Tetragonal BeZn4S3Se2 from first principles

This crystal was built from CdZn4S3Se2 (I-4m2; itself made from ZnS by substitution) by replacing Cd by Be.

Method
We optimised the atoms and lattice with plane-wave PBEsol in VASP, keeping the symmetry. We then ran the hybrid HSE06 (VASP) on the result. For comparison we relaxed it with the machine-learned potential PET-MAD-S 1.6 and r2SCAN (VASP).

Computing times, on virtual CPUs of a shared Intel Xeon server
Method | k-points | One run
PBEsol (VASP) | 6×6×6 | 2.6 min on 1 CPU
r2SCAN (VASP) | 6×6×6 | 6.2 min on 4 CPUs
DD-r2SCANH (VASP) | 3×3×3 | 2.8 min on 4 CPUs
HSE06 (VASP) | 3×3×3 | 3.6 min on 4 CPUs
PET-MAD-S 1.6 | n/a | under 1 s on 1 CPU
One run is the wall time to compute the 10-atom cell from scratch, at fixed geometry with those k-points, plus any analysis of its bands, orbitals and charges, which differs between methods. One run of DD-r2SCANH (VASP) leaves out the run for its permittivity.

The formation energy's elemental references include the S8 molecule.

Structure
Tetragonal, I-4m2 (No. 119), with a = 3.791 Å, c = 26.956 Å
S 4f (0, 1/2, 0.1506), 2d (1/2, 0, 1/4)
Zn 4e (0, 0, 0.3991), 4e (0, 0, 0.2004)
Se 4f (1/2, 0, 0.0452)
Be 2a (0, 0, 0)

Be has 4 Se at 2.25 Å.

Properties
Property | PBEsol | HSE06 | PET-MAD-S 1.6 | r2SCAN
Band gap (eV) | 2.06 | 3.37 | n/a | 2.70
Formation energy (eV/atom) | −0.771 | n/a | −0.971 | −0.936
Volume per atom (Å³) | 19.37 | n/a | 19.69 | 19.68
Bulk modulus (GPa) | 73 | n/a | 72 | n/a
Harmonic-mean electron mass (m_e) | 0.171 | n/a | n/a | 0.199
Harmonic-mean hole mass (m_e) | 0.36 | n/a | n/a | 0.42
Shear modulus (GPa) | 36 | n/a | 37 | n/a
Debye temperature from elasticity (K) | 351 | n/a | 355 | n/a
Highest TO phonon at Γ (cm⁻¹) | 534 | n/a | 534 | n/a

In PBEsol the gap is direct; the valence edge is mainly Se p and S p; the conduction edge is mainly Zn s and S s.

Stability
At 0 K, PBEsol finds no imaginary vibration at the zone centre.